Relaxed structures: Rb2AgCuBr4Cl2

One point defect at a time was put into Rb2AgCuBr4Cl2: Cu-on-Ag antisite; H interstitial. The perfect cell has 40 atoms. Its lattice was held, and the atoms relaxed.

Rb2AgCuBr4Cl2 (I4/mmm), relaxed in r2SCAN:
{"group": "I4/mmm", "cell": {"a": 7.37, "c": 10.671}, "sites": [["Ag", "2a", 0, 0, 0], ["Br", "8h", 0.2279, 0.2279, 0.5], ["Cl", "4e", 0, 0, 0.2267], ["Cu", "2b", 0, 0, 0.5], ["Rb", "4d", 0, 0.5, 0.25]]}

Rb2AgCuBr4Cl2 (I4/mmm), relaxed in PBEsol:
{"group": "I4/mmm", "cell": {"a": 7.315, "c": 10.1}, "sites": [["Ag", "2a", 0, 0, 0], ["Br", "8h", 0.2332, 0.2332, 0.5], ["Cl", "4e", 0, 0, 0.2374], ["Cu", "2b", 0, 0, 0.5], ["Rb", "4d", 0, 0.5, 0.25]]}

Rb2AgCuBr4Cl2 (I4/mmm), relaxed in r2SCAN+D3(BJ)-ATM:
{"group": "I4/mmm", "cell": {"a": 7.329, "c": 10.493}, "sites": [["Ag", "2a", 0, 0, 0], ["Br", "8h", 0.2296, 0.2296, 0.5], ["Cl", "4e", 0, 0, 0.2308], ["Cu", "2b", 0, 0, 0.5], ["Rb", "4d", 0, 0.5, 0.25]]}

A neutral Cu-on-Ag antisite in Rb2AgCuBr4Cl2 (I4/mmm), 40-atom cell, relaxed in r2SCAN:
{"group": "I4/mmm", "cell": {"a": 10.422, "c": 21.341}, "sites": [["Ag", "2b", 0, 0, 0.5], ["Ag", "4d", 0, 0.5, 0.25], ["Br", "8i", 0, 0.2705, 0], ["Br", "8j", 0, 0.2727, 0.5], ["Br", "16n", 0, 0.2269, 0.2484], ["Cl", "4e", 0, 0, 0.1016], ["Cl", "4e", 0, 0, 0.386], ["Cl", "8g", 0, 0.5, 0.137], ["Cu", "2a", 0, 0, 0], ["Cu", "4c", 0, 0.5, 0], ["Cu", "4e", 0, 0, 0.2531], ["Rb", "16m", 0.2495, 0.2495, 0.3761]]}

A neutral Cu-on-Ag antisite in Rb2AgCuBr4Cl2 (I4/mmm), 40-atom cell, relaxed in PBEsol:
{"group": "I4/mmm", "cell": {"a": 10.345, "c": 20.199}, "sites": [["Ag", "2b", 0, 0, 0.5], ["Ag", "4d", 0, 0.5, 0.25], ["Br", "8i", 0, 0.2668, 0], ["Br", "8j", 0, 0.2686, 0.5], ["Br", "16n", 0, 0.2311, 0.2484], ["Cl", "4e", 0, 0, 0.1067], ["Cl", "4e", 0, 0, 0.3816], ["Cl", "8g", 0, 0.5, 0.132], ["Cu", "2a", 0, 0, 0], ["Cu", "4c", 0, 0.5, 0], ["Cu", "4e", 0, 0, 0.2541], ["Rb", "16m", 0.2495, 0.2495, 0.1243]]}

A neutral Cu-on-Ag antisite in Rb2AgCuBr4Cl2 (I4/mmm), 40-atom cell, relaxed in r2SCAN+D3(BJ)-ATM:
{"group": "I4/mmm", "cell": {"a": 10.365, "c": 20.987}, "sites": [["Ag", "2b", 0, 0, 0.5], ["Ag", "4d", 0, 0.5, 0.25], ["Br", "8i", 0, 0.2682, 0], ["Br", "8j", 0, 0.2706, 0.5], ["Br", "16n", 0, 0.229, 0.2485], ["Cl", "4e", 0, 0, 0.1037], ["Cl", "4e", 0, 0, 0.3838], ["Cl", "8g", 0, 0.5, 0.1345], ["Cu", "2a", 0, 0, 0], ["Cu", "4c", 0, 0.5, 0], ["Cu", "4e", 0, 0, 0.2538], ["Rb", "16m", 0.25, 0.25, 0.1243]]}

A neutral H interstitial in Rb2AgCuBr4Cl2 (I4/mmm), 40-atom cell, relaxed in r2SCAN:
{"group": "C2/m", "cell": {"a": 23.75, "b": 10.422, "c": 10.422, "beta": 116.03}, "sites": [["Ag", "4i", 0.1217, 0.5, 0.8842], ["Ag", "4i", 0.1266, 0, 0.3714], ["Br", "4i", 0.0807, 0.5, 0.5698], ["Br", "4i", 0.1209, 0, 0.0967], ["Br", "4i", 0.1373, 0, 0.6574], ["Br", "4i", 0.1385, 0.5, 0.162], ["Br", "8j", 0.1219, 0.2723, 0.3787], ["Br", "8j", 0.1258, 0.2287, 0.8729], ["Cl", "4i", 0.0086, 0.5, 0.8098], ["Cl", "4i", 0.012, 0, 0.2662], ["Cl", "4i", 0.2329, 0.5, 0.9465], ["Cl", "4i", 0.2396, 0, 0.4672], ["Cu", "4i", 0.1079, 0.5, 0.3558], ["Cu", "4i", 0.1276, 0, 0.8757], ["H", "2d", 0, 0.5, 0.5], ["Rb", "4g", 0, 0.2421, 0], ["Rb", "4h", 0, 0.2011, 0.5], ["Rb", "8j", 0.2476, 0.2449, 0.2538]]}

A neutral H interstitial in Rb2AgCuBr4Cl2 (I4/mmm), 40-atom cell, relaxed in PBEsol:
{"group": "C2/m", "cell": {"a": 22.694, "b": 10.345, "c": 10.345, "beta": 117.12}, "sites": [["Ag", "4i", 0.1173, 0.5, 0.8714], ["Ag", "4i", 0.1323, 0, 0.3757], ["Br", "4i", 0.0856, 0.5, 0.5826], ["Br", "4i", 0.1213, 0, 0.1038], ["Br", "4i", 0.1387, 0.5, 0.1421], ["Br", "4i", 0.1393, 0, 0.6513], ["Br", "8j", 0.1244, 0.2295, 0.8717], ["Br", "8j", 0.1252, 0.2689, 0.376], ["Cl", "4i", 0.0017, 0.5, 0.2076], ["Cl", "4i", 0.0108, 0, 0.2663], ["Cl", "4i", 0.2357, 0.5, 0.9507], ["Cl", "4i", 0.2459, 0.5, 0.5283], ["Cu", "4i", 0.1232, 0.5, 0.3664], ["Cu", "4i", 0.1269, 0, 0.8744], ["H", "2d", 0, 0.5, 0.5], ["Rb", "4g", 0, 0.2453, 0], ["Rb", "4h", 0, 0.2016, 0.5], ["Rb", "8j", 0.2484, 0.2435, 0.2453]]}

A neutral H interstitial in Rb2AgCuBr4Cl2 (I4/mmm), 40-atom cell, relaxed in r2SCAN+D3(BJ)-ATM:
{"group": "C2/m", "cell": {"a": 23.407, "b": 10.365, "c": 10.365, "beta": 116.28}, "sites": [["Ag", "4i", 0.1215, 0.5, 0.8816], ["Ag", "4i", 0.1284, 0, 0.3723], ["Br", "4i", 0.0821, 0.5, 0.5722], ["Br", "4i", 0.1202, 0, 0.0971], ["Br", "4i", 0.1384, 0, 0.6561], ["Br", "4i", 0.1394, 0.5, 0.159], ["Br", "8j", 0.1229, 0.2702, 0.3782], ["Br", "8j", 0.1253, 0.2305, 0.8719], ["Cl", "4i", 0.0064, 0.5, 0.8062], ["Cl", "4i", 0.0114, 0, 0.2659], ["Cl", "4i", 0.2352, 0.5, 0.9498], ["Cl", "4i", 0.2441, 0, 0.4667], ["Cu", "4i", 0.1117, 0.5, 0.3591], ["Cu", "4i", 0.1281, 0, 0.8757], ["H", "2d", 0, 0.5, 0.5], ["Rb", "4g", 0, 0.2429, 0], ["Rb", "4h", 0, 0.2016, 0.5], ["Rb", "8j", 0.2479, 0.2444, 0.2516]]}
